Orthorhombic LaPd2GaSb from first principles

LaPd2GaSb was modelled from LaPd2Sb2 (P4/nmm) by making a 2 + 2 superlattice of Sb and Ga (110) planes (on the ordered crystal's own axes).

How was it computed?
The geometry is from PBE (GPAW, 550 eV cutoff) under symmetry constraints. Single-point runs followed with r2SCAN (VASP). Values from the machine-learned potential PET-MAD-S 1.6 follow a separate relaxation.

Computing times, on virtual CPUs of a shared server
Method | k-points | One run
PBE (GPAW) | 5×5×3 | 56 min on 8 CPUs
r2SCAN (VASP) | 5×5×3 | not given
PET-MAD-S 1.6 | n/a | under 1 s on 1 CPU
One run is the wall time to compute the 20-atom cell from scratch, at fixed geometry with those k-points, plus any analysis of its bands, orbitals and charges, which differs between methods.

The density of states is a broadened average over interpolated bands, and can be 20% or more from the value at the Fermi level itself.

Where are the atoms?
The crystal is orthorhombic (Pma2). Its primitive cell in extended XYZ format, in Å:
20
Lattice="0 6.5062 0 0 0 6.4428 10.3141 0 0" pbc="T T T"
Pd 0 0 0.085
Pd 0 3.253 3.111
Pd 0 3.253 0.085
Pd 0 0 3.111
Pd 3.778 1.627 1.489
Pd 3.979 4.88 4.969
Pd 6.536 4.88 1.489
Pd 6.335 1.627 4.969
Ga 5.157 0 0.059
Ga 5.157 3.253 0.059
Ga 1.275 1.627 1.597
Ga 9.039 4.88 1.597
Sb 5.157 3.253 3.167
Sb 5.157 0 3.167
Sb 1.344 4.88 4.831
Sb 8.97 1.627 4.831
La 7.829 1.627 1.612
La 7.755 4.88 4.852
La 2.485 4.88 1.612
La 2.559 1.627 4.852

What does the calculation predict?
Property | PBE | PET-MAD-S 1.6 | r2SCAN
Formation energy (eV/atom) | −0.864 | −0.945 | n/a
Volume per atom (Å³) | 21.62 | 21.27 | n/a
Density of states within 0.4 eV of E_F (states/eV per atom) | 0.55 | n/a | 0.50

It has no band gap in PBE.

What is known of its stability?
At 0 K, PET-MAD-S 1.6 finds a vibration that is very soft or unstable.